Relaxed structures: Sr3SiO5

In Sr3SiO5, one Si atom in 4 was replaced by Ga, In or Sb. All runs used one cell of 36 atoms, in which the atoms and the lattice relaxed.

Sr3SiO5 (P4/ncc), relaxed in r2SCAN:
{"group": "P4/ncc", "origin": 2, "cell": {"a": 6.957, "c": 10.788}, "sites": [["O", "4c", 0.25, 0.25, 0.2201], ["O", "16g", 0.091, 0.6523, 0.5921], ["Si", "4b", 0.25, 0.75, 0], ["Sr", "4c", 0.25, 0.25, 0.4911], ["Sr", "8f", 0.0613, 0.5613, 0.25]]}

Sr3SiO5 (P4/ncc), relaxed in PBEsol:
{"group": "P4/ncc", "origin": 2, "cell": {"a": 6.926, "c": 10.75}, "sites": [["O", "4c", 0.25, 0.25, 0.2176], ["O", "16g", 0.0877, 0.6547, 0.5929], ["Si", "4b", 0.25, 0.75, 0], ["Sr", "4c", 0.25, 0.25, 0.4906], ["Sr", "8f", 0.0602, 0.5602, 0.25]]}

Sr3SiO5 (P4/ncc), relaxed in r2SCAN+rVV10:
{"group": "P4/ncc", "origin": 2, "cell": {"a": 6.884, "c": 10.781}, "sites": [["O", "4c", 0.25, 0.25, 0.2244], ["O", "16g", 0.0947, 0.6437, 0.5922], ["Si", "4b", 0.25, 0.75, 0], ["Sr", "4c", 0.25, 0.25, 0.4938], ["Sr", "8f", 0.0649, 0.5649, 0.25]]}

Sr3SiO5 (P4/ncc), relaxed in LC-ωPBE:
{"group": "P4/ncc", "origin": 2, "cell": {"a": 6.97, "c": 10.753}, "sites": [["O", "4c", 0.25, 0.25, 0.22], ["O", "16g", 0.0906, 0.6544, 0.592], ["Si", "4b", 0.25, 0.75, 0], ["Sr", "4c", 0.25, 0.25, 0.4899], ["Sr", "8f", 0.0604, 0.5604, 0.25]]}

Ga substituting for Si in Sr3SiO5 (P4/ncc), 1 in 4, spin-polarized, relaxed in r2SCAN:
{"group": "P-4", "cell": {"a": 6.912, "c": 10.946}, "sites": [["Ga", "1a", 0, 0, 0], ["O", "2g", 0, 0.5, 0.2273], ["O", "2g", 0, 0.5, 0.7173], ["O", "4h", 0.1032, 0.843, 0.409], ["O", "4h", 0.1101, 0.1725, 0.8936], ["O", "4h", 0.3454, 0.3934, 0.4088], ["O", "4h", 0.347, 0.6072, 0.9075], ["Si", "1b", 0, 0, 0.5], ["Si", "1c", 0.5, 0.5, 0], ["Si", "1d", 0.5, 0.5, 0.5], ["Sr", "2g", 0, 0.5, 0.49], ["Sr", "2g", 0, 0.5, 0.9921], ["Sr", "4h", 0.1826, 0.8165, 0.7511], ["Sr", "4h", 0.3151, 0.3181, 0.7474]]}

Ga substituting for Si in Sr3SiO5 (P4/ncc), 1 in 4, spin-polarized, relaxed in PBEsol:
{"group": "P-4", "cell": {"a": 6.877, "c": 10.911}, "sites": [["Ga", "1a", 0, 0, 0], ["O", "2g", 0, 0.5, 0.2247], ["O", "2g", 0, 0.5, 0.7145], ["O", "4h", 0.1008, 0.8395, 0.4082], ["O", "4h", 0.1062, 0.1766, 0.8929], ["O", "4h", 0.3423, 0.395, 0.408], ["O", "4h", 0.3441, 0.606, 0.9067], ["Si", "1b", 0, 0, 0.5], ["Si", "1c", 0.5, 0.5, 0], ["Si", "1d", 0.5, 0.5, 0.5], ["Sr", "2g", 0, 0.5, 0.4893], ["Sr", "2g", 0, 0.5, 0.9916], ["Sr", "4h", 0.1837, 0.8158, 0.751], ["Sr", "4h", 0.3141, 0.3173, 0.7474]]}

Ga substituting for Si in Sr3SiO5 (P4/ncc), 1 in 4, spin-polarized, relaxed in r2SCAN+rVV10:
{"group": "P-4", "cell": {"a": 6.845, "c": 10.94}, "sites": [["Ga", "1a", 0, 0, 0], ["O", "2g", 0, 0.5, 0.2323], ["O", "2g", 0, 0.5, 0.722], ["O", "4h", 0.111, 0.8466, 0.4089], ["O", "4h", 0.1191, 0.1682, 0.8937], ["O", "4h", 0.3491, 0.3855, 0.4088], ["O", "4h", 0.3508, 0.6148, 0.9073], ["Si", "1b", 0, 0, 0.5], ["Si", "1c", 0.5, 0.5, 0], ["Si", "1d", 0.5, 0.5, 0.5], ["Sr", "2g", 0, 0.5, 0.4928], ["Sr", "2g", 0, 0.5, 0.9948], ["Sr", "4h", 0.1797, 0.8196, 0.7513], ["Sr", "4h", 0.3184, 0.3208, 0.7471]]}

Ga substituting for Si in Sr3SiO5 (P4/ncc), 1 in 4, spin-polarized, relaxed in HSE06:
{"group": "P-4", "cell": {"a": 6.987, "c": 10.901}, "sites": [["Ga", "1a", 0, 0, 0], ["O", "2g", 0, 0.5, 0.2204], ["O", "2g", 0, 0.5, 0.7102], ["O", "4h", 0.0901, 0.8373, 0.4089], ["O", "4h", 0.0959, 0.1793, 0.8935], ["O", "4h", 0.3394, 0.4063, 0.4086], ["O", "4h", 0.341, 0.5949, 0.9075], ["Si", "1b", 0, 0, 0.5], ["Si", "1c", 0.5, 0.5, 0], ["Si", "1d", 0.5, 0.5, 0.5], ["Sr", "2g", 0, 0.5, 0.4853], ["Sr", "2g", 0, 0.5, 0.9879], ["Sr", "4h", 0.1872, 0.8113, 0.751], ["Sr", "4h", 0.3082, 0.3128, 0.7477]]}

In substituting for Si in Sr3SiO5 (P4/ncc), 1 in 4, spin-polarized, relaxed in r2SCAN:
{"group": "P-4", "cell": {"a": 6.986, "c": 11.096}, "sites": [["In", "1a", 0, 0, 0], ["O", "2g", 0, 0.5, 0.224], ["O", "2g", 0, 0.5, 0.7038], ["O", "4h", 0.0935, 0.1979, 0.8823], ["O", "4h", 0.0944, 0.8391, 0.4102], ["O", "4h", 0.3424, 0.4017, 0.41], ["O", "4h", 0.3454, 0.6033, 0.9083], ["Si", "1b", 0, 0, 0.5], ["Si", "1c", 0.5, 0.5, 0], ["Si", "1d", 0.5, 0.5, 0.5], ["Sr", "2g", 0, 0.5, 0.4846], ["Sr", "2g", 0, 0.5, 0.9902], ["Sr", "4h", 0.1879, 0.8091, 0.7449], ["Sr", "4h", 0.3137, 0.3171, 0.7443]]}

In substituting for Si in Sr3SiO5 (P4/ncc), 1 in 4, spin-polarized, relaxed in PBEsol:
{"group": "P-4", "cell": {"a": 6.957, "c": 11.047}, "sites": [["In", "1a", 0, 0, 0], ["O", "2g", 0, 0.5, 0.2222], ["O", "2g", 0, 0.5, 0.7009], ["O", "4h", 0.0906, 0.2012, 0.8822], ["O", "4h", 0.0916, 0.8359, 0.4093], ["O", "4h", 0.3398, 0.4032, 0.4091], ["O", "4h", 0.3427, 0.6018, 0.9075], ["Si", "1b", 0, 0, 0.5], ["Si", "1c", 0.5, 0.5, 0], ["Si", "1d", 0.5, 0.5, 0.5], ["Sr", "2g", 0, 0.5, 0.4838], ["Sr", "2g", 0, 0.5, 0.9906], ["Sr", "4h", 0.1882, 0.8073, 0.7448], ["Sr", "4h", 0.3118, 0.3164, 0.7441]]}

In substituting for Si in Sr3SiO5 (P4/ncc), 1 in 4, spin-polarized, relaxed in r2SCAN+rVV10:
{"group": "P-4", "cell": {"a": 6.911, "c": 11.102}, "sites": [["In", "1a", 0, 0, 0], ["O", "2g", 0, 0.5, 0.2275], ["O", "2g", 0, 0.5, 0.7072], ["O", "4h", 0.1015, 0.8418, 0.4101], ["O", "4h", 0.1016, 0.1956, 0.8825], ["O", "4h", 0.3451, 0.3942, 0.4101], ["O", "4h", 0.3487, 0.6111, 0.9083], ["Si", "1b", 0, 0, 0.5], ["Si", "1c", 0.5, 0.5, 0], ["Si", "1d", 0.5, 0.5, 0.5], ["Sr", "2g", 0, 0.5, 0.4872], ["Sr", "2g", 0, 0.5, 0.9925], ["Sr", "4h", 0.1843, 0.8126, 0.7451], ["Sr", "4h", 0.3181, 0.3202, 0.744]]}

Sb substituting for Si in Sr3SiO5 (P4/ncc), 1 in 4, spin-polarized, relaxed in r2SCAN:
36
Lattice="6.9755 -0.0566 0.0314 -0.0565 7.0411 -0.0606 0.0473 -0.0919 11.0555" pbc="T T T"
Sr 3.648 6.935 -0.002
Sr 6.823 3.642 0.068
O 2.852 2.312 0.98
O 4.214 4.549 0.976
O 5.841 0.72 1.091
O 0.796 5.986 1.383
O -0.005 3.4 2.523
Sr 1.379 1.273 2.831
Sr 4.818 2.081 2.812
Sr 2.207 4.744 2.83
Sr 5.659 5.63 2.829
O 3.456 6.954 3.104
O 6.391 0.929 4.495
O 2.35 2.764 4.52
O 4.566 4.093 4.476
O 0.678 5.785 4.592
Sr 6.947 3.359 5.333
Si 3.487 3.41 5.499
Si -0.032 6.956 5.49
Sr 3.42 6.931 5.573
O 4.159 2.26 6.44
O 2.88 4.517 6.537
O 5.745 6.328 6.474
O 1.121 0.58 6.571
O 6.96 3.478 7.739
Sr 1.342 5.556 8.148
Sr 5.612 1.306 8.196
Sr 2.165 2.162 8.239
Sr 4.85 4.76 8.178
O 3.467 -0.081 8.682
O 0.43 1.563 9.799
O 6.285 5.832 9.844
O 4.514 2.801 9.912
O 2.305 4.158 10.159
Sb 0.351 0.042 11.015
Si 3.475 3.397 11.031

Sb substituting for Si in Sr3SiO5 (P4/ncc), 1 in 4, spin-polarized, relaxed in PBEsol:
36
Lattice="6.9379 -0.0642 0.0333 -0.0642 7.0017 -0.0584 0.0504 -0.0883 11.0143" pbc="T T T"
Sr 3.6 6.864 0.014
Sr 6.78 3.638 0.071
O 2.839 2.251 0.968
O 4.184 4.51 1.001
O 5.775 0.684 1.093
O 0.811 5.964 1.391
O 0.001 3.381 2.491
Sr 1.38 1.267 2.815
Sr 4.798 2.064 2.793
Sr 2.193 4.724 2.832
Sr 5.63 5.597 2.818
O 3.433 6.911 3.115
O 6.368 0.932 4.464
O 2.323 2.751 4.495
O 4.564 4.055 4.451
O 0.66 5.733 4.571
Sr 6.911 3.328 5.311
Si 3.471 3.387 5.48
Si -0.039 6.918 5.472
Sr 3.395 6.896 5.552
O 4.128 2.228 6.434
O 2.872 4.51 6.52
O 5.684 6.303 6.46
O 1.135 0.567 6.559
O 6.924 3.453 7.696
Sr 4.831 4.728 8.142
Sr 1.342 5.522 8.126
Sr 5.568 1.29 8.18
Sr 2.149 2.145 8.212
O 3.439 -0.079 8.682
O 0.412 1.602 9.759
O 6.254 5.786 9.79
O 4.499 2.805 9.853
O 2.271 4.142 10.13
Sb 0.352 0.062 10.968
Si 3.451 3.368 10.991

Sb substituting for Si in Sr3SiO5 (P4/ncc), 1 in 4, spin-polarized, relaxed in r2SCAN+rVV10:
36
Lattice="6.8987 -0.0442 0.026 -0.044 6.9612 -0.0567 0.0381 -0.0847 11.0555" pbc="T T T"
Sr 3.68 6.894 -0.043
Sr 6.759 3.587 0.101
O 2.751 2.329 0.993
O 4.215 4.492 0.967
O 5.854 0.792 1.106
O 0.774 5.848 1.363
O -0.012 3.377 2.587
Sr 1.323 1.237 2.832
Sr 4.734 2.09 2.814
Sr 2.204 4.669 2.827
Sr 5.607 5.593 2.829
O 3.422 6.887 3.058
O 6.249 0.916 4.494
O 2.338 2.681 4.524
O 4.485 4.109 4.476
O 0.735 5.753 4.583
Sr 6.866 3.341 5.355
Si 3.445 3.379 5.501
Si 6.869 6.835 5.517
Sr 3.388 6.858 5.545
O 4.167 2.263 6.442
O 2.797 4.457 6.542
O 5.707 6.201 6.474
O 1.078 0.632 6.569
O 6.875 3.451 7.768
Sr 1.3 5.53 8.149
Sr 5.579 1.271 8.191
Sr 2.163 2.169 8.225
Sr 4.765 4.688 8.193
O 3.422 -0.072 8.639
O 0.473 1.546 9.791
O 4.45 2.7 9.939
O 6.164 5.817 9.852
O 2.312 4.172 10.126
Sb 0.382 0.035 11.011
Si 3.429 3.373 11.03

Sb substituting for Si in Sr3SiO5 (P4/ncc), 1 in 4, spin-polarized, relaxed in HSE06:
36
Lattice="7.0728 -0.0777 0.0368 -0.0778 7.134 -0.0622 0.0571 -0.0962 10.9829" pbc="T T T"
Sr 3.543 6.979 0.081
O 2.982 2.276 0.946
O 5.792 0.553 1.047
O 4.139 4.63 1.013
O 0.851 6.199 1.414
O -0.001 3.415 2.397
Sr 1.469 1.341 2.824
Sr 4.943 2.054 2.761
Sr 2.187 4.859 2.84
Sr 5.706 5.655 2.798
O 3.487 7.044 3.155
O 4.678 4.031 4.434
O 6.574 0.941 4.461
O 2.348 2.9 4.499
O 0.545 5.801 4.569
Sr 7.034 3.368 5.269
Si 3.54 3.464 5.46
Si -0.043 7.044 5.453
Sr 3.483 7.044 5.581
O 4.116 2.282 6.428
O 1.206 0.491 6.503
O 3.019 4.641 6.466
O 5.795 6.515 6.46
O 0 3.579 7.611
Sr 4.972 4.858 8.118
Sr 1.417 5.582 8.08
Sr 5.603 1.367 8.175
Sr 2.122 2.135 8.187
O 3.523 -0.09 8.701
O 0.349 1.548 9.727
O 6.509 5.797 9.77
O 4.64 2.958 9.858
O 2.309 4.097 10.092
Sb 0.292 0.041 10.951
Si 3.531 3.426 10.967
Sr 7 3.573 10.975

Sb substituting for Si in Sr3SiO5 (P4/ncc), 1 in 4, spin-polarized, relaxed in LC-ωPBE:
36
Lattice="6.9908 -0.0606 0.0337 -0.0605 7.0596 -0.0614 0.0513 -0.0937 11.0158" pbc="T T T"
Sr 6.835 3.623 0.039
Sr 3.606 6.938 0.026
O 2.871 2.299 0.961
O 4.196 4.553 0.985
O 5.828 0.691 1.059
O 0.821 6.087 1.397
O -0.003 3.406 2.49
Sr 1.399 1.287 2.828
Sr 4.842 2.077 2.795
Sr 2.195 4.771 2.819
Sr 5.671 5.634 2.815
O 3.467 6.973 3.099
O 6.424 0.932 4.482
O 2.356 2.8 4.498
O 4.591 4.085 4.463
O 0.653 5.794 4.577
Sr 6.967 3.365 5.306
Si 3.499 3.423 5.478
Si -0.029 6.977 5.469
Sr 3.439 6.951 5.568
O 4.145 2.265 6.421
O 1.145 0.567 6.535
O 2.906 4.539 6.509
O 5.765 6.37 6.463
O 6.983 3.485 7.71
Sr 4.871 4.785 8.149
Sr 1.354 5.564 8.113
Sr 5.61 1.327 8.171
Sr 2.156 2.156 8.214
O 3.486 -0.089 8.659
O 0.419 1.517 9.77
O 6.334 5.795 9.83
O 4.526 2.838 9.871
O 2.298 4.15 10.138
Sb 0.323 0.022 10.974
Si 3.48 3.399 10.994
